Cd2MgZnS2Se2 (P3m1)

This crystal was modelled from CdZnSSe (P3m1; itself made from CdSe by substitution) by making a 1 + 1 superlattice of Zn and Mg (0001) planes (on the ordered crystal's own axes).

How was it computed?
VASP relaxed the cell in PBEsol, with PBE PAW potentials (Mg, S, Zn, Se, Cd), a 450 eV cutoff, Gaussian smearing of 0.02 eV. That geometry also served for the hybrid PBE0@PBE (GPAW). A copy was also relaxed with the machine-learned potential MACE-MPA-0.

Computing times, on virtual CPUs of a shared server
Method | k-points | One run
PBEsol (VASP) | 7×7×2 | not given
TASK (GPAW) | 7×7×2 | 3.3 min on 2 CPUs
PBE0@PBE (GPAW) | 4×4×1 | 88 s on 2 CPUs
MACE-MPA-0 | n/a | under 1 s on 1 CPU
One run is the wall time to compute the 8-atom cell from scratch, at fixed geometry with those k-points, plus any analysis of its bands, orbitals and charges, which differs between methods.

The formation energy's elemental references include the S8 molecule.

Where are the atoms?
The crystal is trigonal (P3m1). Its primitive cell in fractional coordinates:
a, b, c = 4.105, 4.105, 13.421 Å; α, β, γ = 90°, 90°, 120°
S 0 0 0.0634
S 0 0 0.5725
Mg 0 0 0.2453
Zn 0 0 0.7455
Se 0.6667 0.3333 0.3126
Se 0.6667 0.3333 0.8021
Cd 0.6667 0.3333 0.9985
Cd 0.6667 0.3333 0.5083

What is known of its stability?
At 0 K, PBEsol finds no imaginary vibration at the zone centre.

What does the calculation predict?
Property | Method and value
Band gap (eV) | PBEsol gives 1.33, PBE0@PBE gives 3.15
Formation energy (eV/atom) | PBEsol gives −0.787, MACE-MPA-0 gives −0.832
Volume per atom (Å³) | PBEsol gives 24.48, MACE-MPA-0 gives 25.89
Bulk modulus (GPa) | MACE-MPA-0 gives 49
Harmonic-mean electron mass (m_e) | PBEsol gives 0.132
Harmonic-mean hole mass (m_e) | PBEsol gives 0.34

In PBEsol the gap is direct in this ordered cell; the valence edge is mainly Se p and S p.